Relaxed structures: WMoSi4

Films of WMoSi4 with (010) faces were cut to different thicknesses. Each has the bulk's composition, and bare surfaces. Indices refer to the conventional cell of the ordered crystal (Cmmm). On the tetragonal axes of the simpler crystal in which Mo and W aren't told apart, (010) is of the type {001}. The in-plane lattice was held at the bulk's, and all atoms relaxed.

The (010) surface of WMoSi4 (Cmmm), 15.7 Å film, relaxed in PBEsol (GPAW):
24
Lattice="4.5259 0 0 0 4.5263 0 0 0 27.3327" pbc="T T F"
Si 0 0 6.576
Si 2.263 2.263 6.589
Mo 2.263 0 7.828
W 0 2.263 7.815
Si 0 0 9.093
Si 2.263 2.263 9.1
Si 2.263 0 10.391
Si 0 2.263 10.393
W 0 0 11.706
Mo 2.263 2.263 11.707
Si 2.263 0 12.998
Si 0 2.263 12.996
Si 0 0 14.337
Si 2.263 2.263 14.335
Mo 2.263 0 15.626
W 0 2.263 15.627
Si 0 0 16.94
Si 2.263 2.263 16.942
Si 2.263 0 18.232
Si 0 2.263 18.24
W 0 0 19.518
Mo 2.263 2.263 19.505
Si 2.263 0 20.744
Si 0 2.263 20.757
